Crystal record: RbAg3O2 (P-3m1)

This crystal was derived from CsAg3O2 (P-3m1; itself made from CsCu3O2 by substitution) by replacing Cs by Rb.

Quantum ESPRESSO relaxed the cell in PBE, with PseudoDojo 0.4.1 norm-conserving PBE pseudopotentials, cutoffs of 80 Ry for the orbitals and 320 Ry for the density, and Gaussian smearing of 0.02 eV. That geometry also served for the hybrid HSE06@PBE (GPAW) and LAK (VASP). A copy was also relaxed with the machine-learned potential MACE-MPA-0.

Computing times, on virtual CPUs of a shared server
Method | k-points | One run
PBE (Quantum ESPRESSO) | 5×5×4 | 2.6 min on 2 CPUs
LAK (VASP) | 5×5×4 | not given
HSE06@PBE (GPAW) | 3×3×2 | not given
MACE-MPA-0 | n/a | under 1 s on 1 CPU
One run is the wall time to compute the 6-atom cell from scratch, at fixed geometry with those k-points, plus any analysis of its bands, orbitals and charges, which differs between methods.

A machine-learned potential finds that this structure, once disturbed, distorts and gains at least 18 meV per atom.

data_RbAg3O2
_symmetry_space_group_name_H-M 'P-3m1'
_symmetry_Int_Tables_number 164
_cell_length_a 5.777
_cell_length_b 5.777
_cell_length_c 5.333
_cell_angle_alpha 90
_cell_angle_beta 90
_cell_angle_gamma 120
loop_
_atom_site_label
_atom_site_fract_x
_atom_site_fract_y
_atom_site_fract_z
O1 0.3333 0.6667 0.2348
Ag1 0 0.5 0
Rb1 0 0 0.5

Band gap (eV): PBE gives 1.27, HSE06@PBE gives 2.42, LAK gives 1.48
Formation energy (eV/atom): PBE gives −0.378, MACE-MPA-0 gives −0.463
Volume per atom (Å³): PBE gives 25.69, MACE-MPA-0 gives 25.04

In PBE the gap is indirect; the valence edge is mainly Ag d and O p. Local-orbital revPBE in the program SIESTA disagrees on the volume per atom, giving 28.14 Å³.

At 0 K, MACE-MPA-0 finds almost no stiffness against one strain.